Ge4SnSiN8 (P1)

Ge4SnSiN8 was modelled from Ge2SiN4 (Cc; itself made from Ge3N4 by substitution) by replacing 50% of the Si by Sn in an ordered pattern.

How was it computed?
The geometry is from PBE (our DFT code, 420 eV cutoff). Single-point runs followed with the hybrid HSE06@PBE (GPAW). Values from the machine-learned potential SevenNet-0 follow a separate relaxation.

Where are the atoms?
The crystal is triclinic (P1). Its primitive cell in extended XYZ format, in Å:
14
Lattice="3.476 4.8907 -0.0433 3.4735 -4.8887 0.058 -3.4851 0.0494 -4.9158" pbc="T T T"
N -0.243 -0.026 -4.664
N 1.903 -0.27 -2.499
N 3.177 2.49 -2.673
N -3.249 0.284 -4.895
N 1.671 -2.431 -0.319
N 5.038 -0.029 -2.146
N 5.281 -2.08 -0.06
N 0.289 2.255 -2.34
Sn -0.014 1.944 -4.323
Si 1.712 3.118 -1.835
Ge 1.763 -0.632 -0.668
Ge 3.472 0.63 -3.038
Ge 2.695 -3.687 -1.172
Ge 0.756 -1.207 -3.676

What is known of its stability?
At 0 K, PBE finds no imaginary vibration at the zone centre. Its PBE energy of mixing from Ge2SiN4 and Ge2SnN4 in the Cc structure is +5 meV/atom.

What does the calculation predict?
Property | Method and value
Band gap (eV) | PBE gives 1.35, HSE06@PBE gives 2.70
Formation energy (eV/atom) | PBE gives −0.025, SevenNet-0 gives −0.141
Volume per atom (Å³) | PBE gives 11.91, SevenNet-0 gives 11.92
Mean static permittivity | PBE gives 13.1

In PBE the gap is indirect; the valence edge is mainly N p; the conduction edge is mainly N s and Ge s.

Computing times, on virtual CPUs of a shared Intel Xeon (Granite Rapids) server
Method | k-points | One run
PBE (our DFT code) | 5×5×5 | not given
GLLB-SC (GPAW) | 5×5×5 | 3.9 min on 4 CPUs
HSE06@PBE (GPAW) | 3×3×3 | 6.4 min on 2 CPUs
SevenNet-0 | n/a | under 1 s on 1 CPU
One run is the wall time to compute the 14-atom cell from scratch, at fixed geometry with those k-points, plus any analysis of its bands, orbitals and charges, which differs between methods.